Relaxed structures: CuGeAsSe

Films of CuGeAsSe with (11-20) faces were cut to different thicknesses. Each has the bulk's composition, and bare surfaces. Indices refer to the conventional cell of the ordered crystal (R3m). The in-plane lattice was held at the bulk's, and all atoms relaxed.

The (11-20) surface of CuGeAsSe (R3m), 3.9 Å film, relaxed in r2SCAN:
8
Lattice="6.8313 0.0103 0 -2.2916 6.443 0 0 0 14.9685" pbc="T T F"
Se 5.591 1.055 6.19
As 1.023 4.095 6.45
Ge 1.491 6.356 7.136
Cu -1.002 3.117 7.274
Cu -2.148 6.338 7.694
Ge 2.637 3.134 7.832
As 2.169 0.874 8.519
Se 4.445 4.276 8.779

The (11-20) surface of CuGeAsSe (R3m), 3.9 Å film, relaxed in PBEsol:
8
Lattice="6.7854 0.0012 0 -2.2847 6.4238 0 0 0 14.9685" pbc="T T F"
Se 5.566 1.074 6.185
As 1 4.061 6.434
Ge 1.493 6.312 7.156
Cu -1.023 3.116 7.284
Cu -2.166 6.328 7.685
Ge 2.635 3.1 7.812
As 2.142 0.849 8.534
Se 4.424 4.286 8.783

The (11-20) surface of CuGeAsSe (R3m), 5.9 Å film, relaxed in r2SCAN:
12
Lattice="6.8313 0.0103 0 -2.2916 6.443 0 0 0 16.9371" pbc="T T F"
Se 5.665 0.939 6.247
As 1.242 3.995 6.352
Cu -0.819 3.083 7.09
Ge 1.497 6.264 7.118
Cu 6.435 0.306 8.469
As 2.002 0.907 8.469
Ge 2.282 3.377 8.469
Se 4.54 4.285 8.469
Cu -0.819 3.083 9.847
Ge 1.497 6.264 9.819
As 1.242 3.995 10.585
Se 5.665 0.939 10.69

The (11-20) surface of CuGeAsSe (R3m), 5.9 Å film, relaxed in PBEsol:
12
Lattice="6.7854 0.0012 0 -2.2847 6.4238 0 0 0 16.9371" pbc="T T F"
Se 5.651 0.938 6.248
As 1.222 3.965 6.344
Cu -0.811 3.053 7.138
Ge 1.483 6.234 7.136
Cu 6.359 0.323 8.469
As 1.954 0.895 8.469
Ge 2.257 3.369 8.469
Se 4.519 4.301 8.469
Cu -0.811 3.053 9.799
Ge 1.483 6.234 9.802
As 1.222 3.965 10.593
Se 5.651 0.938 10.689

The (11-20) surface of CuGeAsSe (R3m), 7.9 Å film, relaxed in r2SCAN:
16
Lattice="6.8313 0.0103 0 -2.2916 6.443 0 0 0 18.9056" pbc="T T F"
Se 5.698 1.048 6.101
As 1.271 3.995 6.366
Ge 1.671 6.285 7.05
Cu -0.814 3.172 7.062
Cu 6.526 0.104 8.164
As 2.147 0.769 8.433
Ge 2.299 3.264 8.419
Se 4.53 4.176 8.587
Se 5.676 0.955 10.319
Ge 3.445 0.043 10.486
As 1.002 3.991 10.472
Cu 5.38 3.326 10.742
Cu -1.96 6.393 11.843
Ge 2.817 3.064 11.856
As 2.417 0.773 12.54
Se 4.552 4.27 12.805

The (11-20) surface of CuGeAsSe (R3m), 7.9 Å film, relaxed in PBEsol:
16
Lattice="6.7854 0.0012 0 -2.2847 6.4238 0 0 0 18.9056" pbc="T T F"
Se 5.689 1.051 6.127
As 1.249 3.975 6.363
Cu -0.81 3.154 7.103
Ge 1.667 6.254 7.094
Cu 6.48 0.096 8.18
As 2.098 0.754 8.441
Ge 2.263 3.249 8.428
Se 4.506 4.172 8.601
Se 5.649 0.96 10.305
Ge 3.405 0.037 10.478
As 0.956 3.966 10.464
Cu 5.338 3.308 10.726
Ge 2.809 3.042 11.811
Cu -1.953 6.366 11.803
As 2.391 0.763 12.543
Se 4.546 4.263 12.779
